Relaxed structures: Pt4Au

Films of Pt4Au were cut with (100), (110) or (101) faces. Each has the bulk's composition, and bare surfaces. Indices refer to the conventional cell of the ordered crystal (I4/m). On the cubic axes of the simpler crystal in which Pt and Au aren't told apart, (100) is of the type {310}, (110) is of the type {210} and (101) is of the type {531}. The in-plane lattice was held at the bulk's, and all atoms relaxed.

Pt4Au (I4/m), relaxed in r2SCAN:
{"group": "I4/m", "cell": {"a": 6.345, "c": 3.902}, "sites": [["Au", "2a", 0, 0, 0], ["Pt", "8h", 0.1037, 0.6958, 0.5]]}

Pt4Au (I4/m), relaxed in PBEsol:
{"group": "I4/m", "cell": {"a": 6.262, "c": 3.927}, "sites": [["Au", "2a", 0, 0, 0], ["Pt", "8h", 0.1015, 0.6969, 0.5]]}

The (100) surface of Pt4Au (I4/m), 9.4 Å film, relaxed in r2SCAN:
15
Lattice="3.9014 0 0 0 6.3449 0 0 0 21.7276" pbc="T T F"
Pt 1.951 0.57 6.697
Pt 0 5.183 7.218
Au 1.951 3.245 7.352
Pt 0 1.375 8.31
Pt 1.951 5.618 9.056
Pt 0 3.758 9.6
Pt 1.951 1.949 10.153
Au 0 0 10.864
Pt 1.951 4.396 11.574
Pt 0 2.587 12.128
Pt 1.951 0.727 12.671
Pt 0 4.97 13.418
Au 1.951 3.1 14.376
Pt 0 1.162 14.51
Pt 1.951 5.775 15.031

The (100) surface of Pt4Au (I4/m), 9.4 Å film, relaxed in PBEsol:
15
Lattice="3.9273 0 0 0 6.2619 0 0 0 21.7276" pbc="T T F"
Pt 1.964 0.549 6.737
Pt 0 5.114 7.259
Au 1.964 3.205 7.453
Pt 0 1.364 8.322
Pt 1.964 5.577 9.079
Pt 0 3.717 9.616
Pt 1.964 1.923 10.176
Au 0 0 10.864
Pt 1.964 4.339 11.552
Pt 0 2.545 12.112
Pt 1.964 0.685 12.648
Pt 0 4.898 13.406
Au 1.964 3.057 14.274
Pt 0 1.147 14.469
Pt 1.964 5.713 14.991

The (110) surface of Pt4Au (I4/m), 13.3 Å film, relaxed in r2SCAN:
15
Lattice="3.9014 0 0 -1.9507 4.4865 0 0 0 25.4394" pbc="T T F"
Pt 0 1.146 6.676
Pt 1.951 2.792 7.247
Au 0 4.468 8.116
Pt 0 1.882 9.212
Pt 1.951 3.663 10.04
Pt 1.951 0.919 10.907
Pt 0 2.666 11.796
Au 0 0 12.72
Pt 1.951 1.821 13.643
Pt 0 3.567 14.533
Pt 0 0.824 15.399
Pt 1.951 2.604 16.228
Au 1.951 0.018 17.323
Pt 0 1.694 18.193
Pt 1.951 3.34 18.764

The (110) surface of Pt4Au (I4/m), 13.3 Å film, relaxed in PBEsol:
15
Lattice="3.9273 0 0 -1.9636 4.4278 0 0 0 25.4394" pbc="T T F"
Pt 0 1.069 6.737
Pt 1.964 2.7 7.346
Au 0 4.382 8.173
Pt 0 1.824 9.254
Pt 1.964 3.586 10.071
Pt 1.964 0.9 10.928
Pt 0 2.64 11.819
Au 0 0 12.72
Pt 1.964 1.787 13.62
Pt 0 3.528 14.512
Pt 0 0.842 15.368
Pt 1.964 2.603 16.186
Au 1.964 0.045 17.266
Pt 0 1.728 18.093
Pt 1.964 3.359 18.703

The (101) surface of Pt4Au (I4/m), 10.0 Å film, relaxed in r2SCAN:
15
Lattice="4.8921 0.0134 0 -0.7908 4.8278 0 0 0 22.3054" pbc="T T F"
Pt 1.679 0.889 6.77
Pt 3.271 4.656 7.295
Au 0.811 3.239 7.578
Pt 3.34 2.202 8.441
Pt 0.813 0.896 9.227
Pt 2.42 4.567 9.853
Pt -0.046 3.317 10.484
Au 2.418 2.11 11.153
Pt -0.011 0.889 11.822
Pt 1.625 4.481 12.453
Pt 4.022 3.323 13.079
Pt 1.495 2.017 13.864
Au 4.025 0.981 14.727
Pt 0.774 4.391 15.011
Pt 3.156 3.33 15.535

The (101) surface of Pt4Au (I4/m), 10.0 Å film, relaxed in PBEsol:
15
Lattice="4.8437 0 0 -0.796 4.7778 0 0 0 22.3054" pbc="T T F"
Pt 1.614 0.934 6.745
Pt 3.201 4.676 7.262
Au 0.76 3.267 7.622
Pt 3.242 2.217 8.444
Pt 0.766 0.933 9.223
Pt 2.369 4.523 9.834
Pt -0.05 3.304 10.479
Au 2.388 2.08 11.153
Pt -0.018 0.857 11.827
Pt 1.611 4.415 12.471
Pt 4.01 3.227 13.083
Pt 1.534 1.944 13.861
Au 4.016 0.894 14.684
Pt 0.779 4.263 15.044
Pt 3.162 3.227 15.561
